Relaxed structures: Co2Ni3Pt3Al4

Hydrostatic pressure was applied to Co2Ni3Pt3Al4. The atoms and the lattice relaxed at each pressure.

Co2Ni3Pt3Al4 (Pm), spin-polarized, relaxed in r2SCAN (VASP):
{"group": "Pm", "cell": {"a": 5.367, "b": 2.778, "c": 10.622, "beta": 102.61}, "sites": [["Al", "1a", 0.4742, 0, 0.9726], ["Al", "1a", 0.8545, 0, 0.6809], ["Al", "1b", 0.4825, 0.5, 0.5042], ["Al", "1b", 0.8446, 0.5, 0.1712], ["Co", "1a", 0.344, 0, 0.6706], ["Co", "1b", 0.3583, 0.5, 0.1578], ["Ni", "1b", 0.0008, 0.5, 0.5244], ["Ni", "1b", 0.166, 0.5, 0.8228], ["Ni", "1b", 0.6533, 0.5, 0.8191], ["Pt", "1a", 0.1689, 0, 0.3358], ["Pt", "1a", 0.6738, 0, 0.3428], ["Pt", "1a", 0.9791, 0, 0.9978]]}

Co2Ni3Pt3Al4 (Pm), spin-polarized, relaxed in PBEsol (VASP):
{"group": "Pm", "cell": {"a": 5.327, "b": 2.759, "c": 10.53, "beta": 102.47}, "sites": [["Al", "1a", 0.4692, 0, 0.9777], ["Al", "1a", 0.8519, 0, 0.6815], ["Al", "1b", 0.4748, 0.5, 0.5053], ["Al", "1b", 0.8386, 0.5, 0.169], ["Co", "1a", 0.3544, 0, 0.671], ["Co", "1b", 0.3628, 0.5, 0.1561], ["Ni", "1b", 0.004, 0.5, 0.5239], ["Ni", "1b", 0.1696, 0.5, 0.8187], ["Ni", "1b", 0.6535, 0.5, 0.8245], ["Pt", "1a", 0.1659, 0, 0.3312], ["Pt", "1a", 0.6716, 0, 0.3443], ["Pt", "1a", 0.9837, 0, 0.9967]]}

Co2Ni3Pt3Al4 (Pm), at 5 GPa, spin-polarized, relaxed in r2SCAN (VASP):
{"group": "Pm", "cell": {"a": 5.337, "b": 2.761, "c": 10.478, "beta": 102.81}, "sites": [["Al", "1a", 0.4744, 0, 0.9729], ["Al", "1a", 0.8535, 0, 0.6808], ["Al", "1b", 0.4822, 0.5, 0.5057], ["Al", "1b", 0.8411, 0.5, 0.1703], ["Co", "1a", 0.3445, 0, 0.6706], ["Co", "1b", 0.3591, 0.5, 0.1572], ["Ni", "1b", 0.0027, 0.5, 0.5252], ["Ni", "1b", 0.1665, 0.5, 0.8219], ["Ni", "1b", 0.653, 0.5, 0.8191], ["Pt", "1a", 0.1684, 0, 0.3347], ["Pt", "1a", 0.6741, 0, 0.3442], ["Pt", "1a", 0.9805, 0, 0.9973]]}

Co2Ni3Pt3Al4 (Pm), at 5 GPa, spin-polarized, relaxed in PBEsol (VASP):
{"group": "Pm", "cell": {"a": 5.295, "b": 2.74, "c": 10.415, "beta": 102.66}, "sites": [["Al", "1a", 0.47, 0, 0.9776], ["Al", "1a", 0.851, 0, 0.6811], ["Al", "1b", 0.475, 0.5, 0.5063], ["Al", "1b", 0.8359, 0.5, 0.1684], ["Co", "1a", 0.3545, 0, 0.6711], ["Co", "1b", 0.3634, 0.5, 0.1555], ["Ni", "1b", 0.0049, 0.5, 0.5244], ["Ni", "1b", 0.1692, 0.5, 0.8185], ["Ni", "1b", 0.6538, 0.5, 0.8245], ["Pt", "1a", 0.1655, 0, 0.3307], ["Pt", "1a", 0.6718, 0, 0.3451], ["Pt", "1a", 0.9848, 0, 0.9967]]}

Co2Ni3Pt3Al4 (Pm), at 10 GPa, spin-polarized, relaxed in r2SCAN (VASP):
{"group": "Pm", "cell": {"a": 5.314, "b": 2.748, "c": 10.332, "beta": 103.06}, "sites": [["Al", "1a", 0.4747, 0, 0.973], ["Al", "1a", 0.8528, 0, 0.6809], ["Al", "1b", 0.4823, 0.5, 0.507], ["Al", "1b", 0.8381, 0.5, 0.1695], ["Co", "1a", 0.3447, 0, 0.6704], ["Co", "1b", 0.3598, 0.5, 0.1566], ["Ni", "1b", 0.0043, 0.5, 0.5261], ["Ni", "1b", 0.167, 0.5, 0.8212], ["Ni", "1b", 0.6524, 0.5, 0.8189], ["Pt", "1a", 0.1681, 0, 0.334], ["Pt", "1a", 0.6743, 0, 0.3454], ["Pt", "1a", 0.9815, 0, 0.9969]]}

Co2Ni3Pt3Al4 (Pm), at 10 GPa, spin-polarized, relaxed in PBEsol (VASP):
{"group": "Pm", "cell": {"a": 5.269, "b": 2.723, "c": 10.31, "beta": 102.83}, "sites": [["Al", "1a", 0.4705, 0, 0.9773], ["Al", "1a", 0.8502, 0, 0.6808], ["Al", "1b", 0.475, 0.5, 0.5071], ["Al", "1b", 0.8335, 0.5, 0.1679], ["Co", "1a", 0.3547, 0, 0.6713], ["Co", "1b", 0.364, 0.5, 0.1551], ["Ni", "1b", 0.0059, 0.5, 0.5248], ["Ni", "1b", 0.1687, 0.5, 0.8182], ["Ni", "1b", 0.6542, 0.5, 0.8245], ["Pt", "1a", 0.1653, 0, 0.3302], ["Pt", "1a", 0.6721, 0, 0.346], ["Pt", "1a", 0.9857, 0, 0.9967]]}

Co2Ni3Pt3Al4 (Pm), at 15 GPa, spin-polarized, relaxed in r2SCAN (VASP):
{"group": "Pm", "cell": {"a": 5.322, "b": 2.751, "c": 10.103, "beta": 103.55}, "sites": [["Al", "1a", 0.4754, 0, 0.9714], ["Al", "1a", 0.8524, 0, 0.6802], ["Al", "1b", 0.4791, 0.5, 0.5083], ["Al", "1b", 0.8313, 0.5, 0.1689], ["Co", "1a", 0.3456, 0, 0.6716], ["Co", "1b", 0.3622, 0.5, 0.1548], ["Ni", "1b", 0.0093, 0.5, 0.5276], ["Ni", "1b", 0.1663, 0.5, 0.8208], ["Ni", "1b", 0.654, 0.5, 0.8184], ["Pt", "1a", 0.1663, 0, 0.3311], ["Pt", "1a", 0.6747, 0, 0.3486], ["Pt", "1a", 0.9835, 0, 0.9982]]}

Co2Ni3Pt3Al4 (Pm), at 15 GPa, spin-polarized, relaxed in PBEsol (VASP):
{"group": "Pm", "cell": {"a": 5.247, "b": 2.709, "c": 10.208, "beta": 103.0}, "sites": [["Al", "1a", 0.4708, 0, 0.9769], ["Al", "1a", 0.8493, 0, 0.6804], ["Al", "1b", 0.4748, 0.5, 0.5078], ["Al", "1b", 0.8311, 0.5, 0.1674], ["Co", "1a", 0.3551, 0, 0.6716], ["Co", "1b", 0.3647, 0.5, 0.1547], ["Ni", "1b", 0.0072, 0.5, 0.5253], ["Ni", "1b", 0.1682, 0.5, 0.8179], ["Ni", "1b", 0.6546, 0.5, 0.8245], ["Pt", "1a", 0.165, 0, 0.3296], ["Pt", "1a", 0.6726, 0, 0.347], ["Pt", "1a", 0.9866, 0, 0.9969]]}
